Relaxed structures: CoGe

Films of CoGe with (100) faces were cut to different thicknesses. Each has the bulk's composition, and bare surfaces. The in-plane lattice was held at the bulk's, and all atoms relaxed.

The (100) surface of CoGe (C2/m), 17.0 Å film, relaxed in PBEsol (GPAW):
24
Lattice="3.7205 0 0 0 4.8724 0 0 0 28.8499" pbc="T T F"
Co 1.86 2.176 6.545
Ge 1.86 4.645 6.631
Ge 0 2.19 7.867
Co 1.86 3.442 8.686
Co 1.86 1.002 8.752
Ge 0 4.609 9.52
Ge 1.86 2.226 10.812
Co 1.86 4.632 10.97
Co 0 3.152 12.182
Ge 0 0.707 12.334
Ge 1.86 3.182 13.625
Co 0 1.94 14.425
Co 0 4.376 14.425
Ge 1.86 0.698 15.224
Ge 0 3.173 16.516
Co 0 0.728 16.668
Co 1.86 4.12 17.88
Ge 1.86 1.655 18.038
Ge 0 4.143 19.33
Co 1.86 2.879 20.098
Co 1.86 0.438 20.164
Ge 0 1.69 20.983
Ge 1.86 4.108 22.219
Co 1.86 1.704 22.305
